Relaxed structures: MgSiP2

In MgSiP2, every Mg atom was replaced by Cu, Sn or Pb. Each began in the structure of MgSiP2, and the atoms and the lattice relaxed within its symmetry.

MgSiP2 (I-42d), relaxed in r2SCAN:
{"group": "I-42d", "cell": {"a": 5.722, "c": 10.192}, "sites": [["Mg", "4a", 0, 0, 0], ["P", "8d", 0.2073, 0.75, 0.625], ["Si", "4b", 0, 0, 0.5]]}

MgSiP2 (I-42d), relaxed in r2SCAN+SOC:
{"group": "I-42d", "cell": {"a": 5.722, "c": 10.192}, "sites": [["Mg", "4a", 0, 0, 0], ["P", "8d", 0.2073, 0.75, 0.625], ["Si", "4b", 0, 0, 0.5]]}

CuSiP2 (I-42d), relaxed in r2SCAN:
{"group": "I-42d", "cell": {"a": 5.259, "c": 10.255}, "sites": [["Cu", "4a", 0, 0, 0], ["P", "8d", 0.2487, 0.75, 0.125], ["Si", "4b", 0, 0, 0.5]]}

CuSiP2 (I-42d), relaxed in PBEsol:
{"group": "I-42d", "cell": {"a": 5.226, "c": 10.253}, "sites": [["Cu", "4a", 0, 0, 0], ["P", "8d", 0.2455, 0.75, 0.125], ["Si", "4b", 0, 0, 0.5]]}

CuSiP2 (I-42d), relaxed in r2SCAN+SOC:
{"group": "I-42d", "cell": {"a": 5.259, "c": 10.255}, "sites": [["Cu", "4a", 0, 0, 0], ["P", "8d", 0.2487, 0.75, 0.125], ["Si", "4b", 0, 0, 0.5]]}

CuSiP2 (I-42d), relaxed in HSE06:
{"group": "I-42d", "cell": {"a": 5.319, "c": 10.109}, "sites": [["Cu", "4a", 0, 0, 0], ["P", "8d", 0.2472, 0.75, 0.625], ["Si", "4b", 0, 0, 0.5]]}

SnSiP2 (I-42d), unstable to distortion according to a learned potential, relaxed in PBEsol:
{"group": "I-42d", "cell": {"a": 6.577, "c": 7.646}, "sites": [["P", "8d", 0.1824, 0.75, 0.625], ["Si", "4b", 0, 0, 0.5], ["Sn", "4a", 0, 0, 0]]}

SnSiP2 (I-42d), unstable to distortion according to a learned potential, relaxed in r2SCAN+SOC:
{"group": "I-42d", "cell": {"a": 6.549, "c": 8.091}, "sites": [["P", "8d", 0.1784, 0.75, 0.625], ["Si", "4b", 0, 0, 0.5], ["Sn", "4a", 0, 0, 0]]}

SnSiP2 (I-42d), unstable to distortion according to a learned potential, relaxed in HSE06:
{"group": "I-42d", "cell": {"a": 6.59, "c": 7.88}, "sites": [["P", "8d", 0.1765, 0.75, 0.625], ["Si", "4b", 0, 0, 0.5], ["Sn", "4a", 0, 0, 0]]}

PbSiP2 (I-42d), unstable to distortion according to a learned potential, relaxed in PBEsol:
{"group": "I-42d", "cell": {"a": 6.706, "c": 7.748}, "sites": [["P", "8d", 0.1686, 0.75, 0.625], ["Pb", "4a", 0, 0, 0], ["Si", "4b", 0, 0, 0.5]]}

PbSiP2 (I-42d), unstable to distortion according to a learned potential, relaxed in r2SCAN+SOC:
{"group": "I-42d", "cell": {"a": 6.676, "c": 8.143}, "sites": [["P", "8d", 0.1657, 0.75, 0.625], ["Pb", "4a", 0, 0, 0], ["Si", "4b", 0, 0, 0.5]]}

PbSiP2 (I-42d), unstable to distortion according to a learned potential, relaxed in HSE06:
{"group": "I-42d", "cell": {"a": 6.699, "c": 8.0}, "sites": [["P", "8d", 0.1647, 0.75, 0.625], ["Pb", "4a", 0, 0, 0], ["Si", "4b", 0, 0, 0.5]]}
